Tetragonal ScMnPt2 from first principles

The starting structure is a calculated one from the Open Quantum Materials Database.

How was it computed?
We optimised the atoms and lattice with plane-wave PBEsol in VASP, keeping the symmetry. For comparison we relaxed it with the machine-learned potential SevenNet-0.

Computing times, on virtual CPUs of a shared Intel Xeon server
Method | k-points | One run
PBEsol (VASP) | 9×9×10 | not given
TM (VASP) | 9×9×10 | not given
r2SCAN (Quantum ESPRESSO) | 9×9×10 | 4.3 min on 8 CPUs
SevenNet-0 | n/a | under 1 s on 1 CPU
PBEsol+DMFT (w2dynamics) | 14×14×14 | not given
One run is the wall time to compute the 4-atom cell from scratch, at fixed geometry with those k-points, plus any analysis of its bands, orbitals and charges, which differs between methods. DMFT's k-points and times are for primitive cells, which can have fewer atoms, and one run covers its bands and all the iterations of its loop.

The formation energy's elemental references include antiferromagnetic fcc Mn. The anisotropy is the energy with the spins across an axis, as a mean over such directions, less that with them along it. Here that axis is the crystal's main axis of symmetry. It is the spin-orbit part alone, with no dipolar or shape energy, for a perfectly ordered crystal at 0 K, from the magnetic force theorem on a finer k-mesh than the one listed (in the first method, 16×16×17). In tests on 17 metals, PBEsol gave the measured sign for 16, but came within a factor of two for only 10. Bulk ScMnPt2 was computed with parallel spins. At its relaxed geometry under PBEsol, the lower of two antiparallel starts ends about 30 meV per magnetic atom higher, and no other order was tried.

Where are the atoms?
The crystal is tetragonal (P4/mmm). Its primitive cell in JSON:
{"lattice_angstrom": [[-4.0614, 0.0, 0.0], [0.0, -4.0614, 0.0], [0.0, 0.0, 3.7248]], "species": ["Sc", "Mn", "Pt", "Pt"], "fractional": [[0.0, 0.0, 0.0], [0.5, 0.5, 0.0], [0.0, 0.5, 0.5], [0.5, 0.0, 0.5]]}

What does the calculation predict?
Method | Formation energy (eV/atom) | Spin moment per atom (μB) | Volume per atom (Å³) | Magnetocrystalline anisotropy (positive for an easy axis), in meV/atom
PBEsol | −0.813 | 0.97 | 15.36 | 0.437
SevenNet-0 | −0.843 | n/a | 16.34 | n/a

It has no band gap in PBEsol. In GPAW, PBEsol gives a magnetocrystalline anisotropy (positive for an easy axis) of 0.394 meV/atom. With levels on about a quarter more k-points along each axis than its usual fine mesh, PBEsol gives a magnetocrystalline anisotropy (positive for an easy axis) of 0.477 meV/atom. Dynamical mean-field theory (PBEsol+DMFT in w2dynamics; U = 6 eV and J = 0.76 eV on Mn d) describes the paramagnet at 600 K. Such results depend on U and J. The paramagnet is a metal whose carriers scatter strongly off the large moments of Mn, so no mass enhancement is given. It has unscreened d moments of up to 3.7 μB.

What is known of its stability?
At 0 K, PBEsol finds no imaginary vibration at the zone centre.